Relaxed structures: Nb4ZnC2P

In Nb4ZnC2P, every Nb atom was replaced by Ti, Mo or Hf. Each began in the structure of Nb4ZnC2P, and the atoms and the lattice relaxed within its symmetry.

Nb4ZnC2P (P-6m2), relaxed in optB86b-vdW (VASP):
{"group": "P-6m2", "cell": {"a": 3.228, "c": 12.439}, "sites": [["C", "2h", "1/3", "2/3", 0.2609], ["Nb", "2g", 0, 0, 0.1724], ["Nb", "2i", "2/3", "1/3", 0.361], ["P", "1b", 0, 0, 0.5], ["Zn", "1e", "2/3", "1/3", 0]]}

Nb4ZnC2P (P-6m2), relaxed in MS0 (VASP):
{"group": "P-6m2", "cell": {"a": 3.228, "c": 12.413}, "sites": [["C", "2h", "1/3", "2/3", 0.2609], ["Nb", "2g", 0, 0, 0.1729], ["Nb", "2i", "2/3", "1/3", 0.361], ["P", "1b", 0, 0, 0.5], ["Zn", "1e", "2/3", "1/3", 0]]}

Nb4ZnC2P (P-6m2), relaxed in r2SCAN+SOC (our DFT code):
{"group": "P-6m2", "cell": {"a": 3.238, "c": 12.444}, "sites": [["C", "2h", "1/3", "2/3", 0.2612], ["Nb", "2g", 0, 0, 0.1729], ["Nb", "2i", "2/3", "1/3", 0.3615], ["P", "1b", 0, 0, 0.5], ["Zn", "1e", "2/3", "1/3", 0]]}

Nb4ZnC2P (P-6m2), relaxed in AM05 (SIESTA):
{"group": "P-6m2", "cell": {"a": 3.2, "c": 12.436}, "sites": [["C", "2h", "1/3", "2/3", 0.2615], ["Nb", "2g", 0, 0, 0.1728], ["Nb", "2i", "2/3", "1/3", 0.3613], ["P", "1b", 0, 0, 0.5], ["Zn", "1e", "2/3", "1/3", 0]]}

Ti4ZnC2P (P-6m2), relaxed in PBEsol (our DFT code):
{"group": "P-6m2", "cell": {"a": 3.08, "c": 12.502}, "sites": [["C", "2h", "1/3", "2/3", 0.2653], ["P", "1b", 0, 0, 0.5], ["Ti", "2g", 0, 0, 0.1763], ["Ti", "2i", "2/3", "1/3", 0.3604], ["Zn", "1e", "2/3", "1/3", 0]]}

Ti4ZnC2P (P-6m2), relaxed in optB86b-vdW (VASP):
{"group": "P-6m2", "cell": {"a": 3.107, "c": 12.531}, "sites": [["C", "2h", "1/3", "2/3", 0.2654], ["P", "1b", 0, 0, 0.5], ["Ti", "2g", 0, 0, 0.1761], ["Ti", "2i", "2/3", "1/3", 0.3608], ["Zn", "1e", "2/3", "1/3", 0]]}

Ti4ZnC2P (P-6m2), relaxed in r2SCAN+SOC (our DFT code):
{"group": "P-6m2", "cell": {"a": 3.119, "c": 12.512}, "sites": [["C", "2h", "1/3", "2/3", 0.2661], ["P", "1b", 0, 0, 0.5], ["Ti", "2g", 0, 0, 0.1769], ["Ti", "2i", "2/3", "1/3", 0.3619], ["Zn", "1e", "2/3", "1/3", 0]]}

Ti4ZnC2P (P-6m2), relaxed in HSE06 (our DFT code):
{"group": "P-6m2", "cell": {"a": 3.099, "c": 12.576}, "sites": [["C", "2h", "1/3", "2/3", 0.2681], ["P", "1b", 0, 0, 0.5], ["Ti", "2g", 0, 0, 0.1801], ["Ti", "2i", "2/3", "1/3", 0.363], ["Zn", "1e", "2/3", "1/3", 0]]}

Mo4ZnC2P (P-6m2), relaxed in PBEsol (our DFT code):
{"group": "P-6m2", "cell": {"a": 3.069, "c": 12.429}, "sites": [["C", "2h", "1/3", "2/3", 0.2596], ["Mo", "2g", 0, 0, 0.1739], ["Mo", "2i", "2/3", "1/3", 0.3591], ["P", "1b", 0, 0, 0.5], ["Zn", "1e", "2/3", "1/3", 0]]}

Mo4ZnC2P (P-6m2), relaxed in optB86b-vdW (VASP):
{"group": "P-6m2", "cell": {"a": 3.096, "c": 12.463}, "sites": [["C", "2h", "1/3", "2/3", 0.2594], ["Mo", "2g", 0, 0, 0.174], ["Mo", "2i", "2/3", "1/3", 0.3593], ["P", "1b", 0, 0, 0.5], ["Zn", "1e", "2/3", "1/3", 0]]}

Mo4ZnC2P (P-6m2), relaxed in r2SCAN+SOC (our DFT code):
{"group": "P-6m2", "cell": {"a": 3.116, "c": 12.334}, "sites": [["C", "2h", "1/3", "2/3", 0.2595], ["Mo", "2g", 0, 0, 0.176], ["Mo", "2i", "2/3", "1/3", 0.3609], ["P", "1b", 0, 0, 0.5], ["Zn", "1e", "2/3", "1/3", 0]]}

Mo4ZnC2P (P-6m2), relaxed in HSE06 (our DFT code):
{"group": "P-6m2", "cell": {"a": 3.082, "c": 12.437}, "sites": [["C", "2h", "1/3", "2/3", 0.2615], ["Mo", "2g", 0, 0, 0.1786], ["Mo", "2i", "2/3", "1/3", 0.3609], ["P", "1b", 0, 0, 0.5], ["Zn", "1e", "2/3", "1/3", 0]]}

Hf4ZnC2P (P-6m2), relaxed in PBEsol (our DFT code):
{"group": "P-6m2", "cell": {"a": 3.307, "c": 13.004}, "sites": [["C", "2h", "1/3", "2/3", 0.2651], ["Hf", "2g", 0, 0, 0.1707], ["Hf", "2i", "2/3", "1/3", 0.363], ["P", "1b", 0, 0, 0.5], ["Zn", "1e", "2/3", "1/3", 0]]}

Hf4ZnC2P (P-6m2), relaxed in optB86b-vdW (VASP):
{"group": "P-6m2", "cell": {"a": 3.328, "c": 13.053}, "sites": [["C", "2h", "1/3", "2/3", 0.2652], ["Hf", "2g", 0, 0, 0.1706], ["Hf", "2i", "2/3", "1/3", 0.3629], ["P", "1b", 0, 0, 0.5], ["Zn", "1e", "2/3", "1/3", 0]]}

Hf4ZnC2P (P-6m2), relaxed in MS0 (VASP):
{"group": "P-6m2", "cell": {"a": 3.323, "c": 12.998}, "sites": [["C", "2h", "1/3", "2/3", 0.2653], ["Hf", "2g", 0, 0, 0.1709], ["Hf", "2i", "2/3", "1/3", 0.3629], ["P", "1b", 0, 0, 0.5], ["Zn", "1e", "2/3", "1/3", 0]]}

Hf4ZnC2P (P-6m2), relaxed in r2SCAN+SOC (our DFT code):
{"group": "P-6m2", "cell": {"a": 3.341, "c": 13.007}, "sites": [["C", "2h", "1/3", "2/3", 0.2657], ["Hf", "2g", 0, 0, 0.1709], ["Hf", "2i", "2/3", "1/3", 0.3639], ["P", "1b", 0, 0, 0.5], ["Zn", "1e", "2/3", "1/3", 0]]}

Hf4ZnC2P (P-6m2), relaxed in HSE06 (our DFT code):
{"group": "P-6m2", "cell": {"a": 3.342, "c": 13.145}, "sites": [["C", "2h", "1/3", "2/3", 0.2679], ["Hf", "2g", 0, 0, 0.1742], ["Hf", "2i", "2/3", "1/3", 0.3652], ["P", "1b", 0, 0, 0.5], ["Zn", "1e", "2/3", "1/3", 0]]}

Hf4ZnC2P (P-6m2), relaxed in AM05 (SIESTA):
{"group": "P-6m2", "cell": {"a": 3.3, "c": 13.027}, "sites": [["C", "2h", "1/3", "2/3", 0.2653], ["Hf", "2g", 0, 0, 0.1709], ["Hf", "2i", "2/3", "1/3", 0.363], ["P", "1b", 0, 0, 0.5], ["Zn", "1e", "2/3", "1/3", 0]]}

Mo4ZnC2P (P-6m2), held on the lattice of Nb4ZnC2P, relaxed in r2SCAN (our DFT code):
{"group": "P-6m2", "cell": {"a": 3.238, "c": 12.442}, "sites": [["C", "2h", "1/3", "2/3", 0.2616], ["Mo", "2g", 0, 0, 0.1867], ["Mo", "2i", "2/3", "1/3", 0.3637], ["P", "1b", 0, 0, 0.5], ["Zn", "1e", "2/3", "1/3", 0]]}

Mo4ZnC2P (P-6m2), held on the lattice of Nb4ZnC2P, relaxed in PBEsol (our DFT code):
{"group": "P-6m2", "cell": {"a": 3.208, "c": 12.386}, "sites": [["C", "2h", "1/3", "2/3", 0.2618], ["Mo", "2g", 0, 0, 0.1838], ["Mo", "2i", "2/3", "1/3", 0.3609], ["P", "1b", 0, 0, 0.5], ["Zn", "1e", "2/3", "1/3", 0]]}

Mo4ZnC2P (P-6m2), held on the lattice of Nb4ZnC2P, relaxed in optB86b-vdW (VASP):
{"group": "P-6m2", "cell": {"a": 3.228, "c": 12.439}, "sites": [["C", "2h", "1/3", "2/3", 0.2614], ["Mo", "2g", 0, 0, 0.1834], ["Mo", "2i", "2/3", "1/3", 0.3609], ["P", "1b", 0, 0, 0.5], ["Zn", "1e", "2/3", "1/3", 0]]}

Mo4ZnC2P (P-6m2), held on the lattice of Nb4ZnC2P, relaxed in r2SCAN+SOC (our DFT code):
{"group": "P-6m2", "cell": {"a": 3.238, "c": 12.444}, "sites": [["C", "2h", "1/3", "2/3", 0.2616], ["Mo", "2g", 0, 0, 0.1867], ["Mo", "2i", "2/3", "1/3", 0.3637], ["P", "1b", 0, 0, 0.5], ["Zn", "1e", "2/3", "1/3", 0]]}

Mo4ZnC2P (P-6m2), held on the lattice of Nb4ZnC2P, relaxed in HSE06 (our DFT code):
{"group": "P-6m2", "cell": {"a": 3.215, "c": 12.493}, "sites": [["C", "2h", "1/3", "2/3", 0.2633], ["Mo", "2g", 0, 0, 0.1905], ["Mo", "2i", "2/3", "1/3", 0.3657], ["P", "1b", 0, 0, 0.5], ["Zn", "1e", "2/3", "1/3", 0]]}
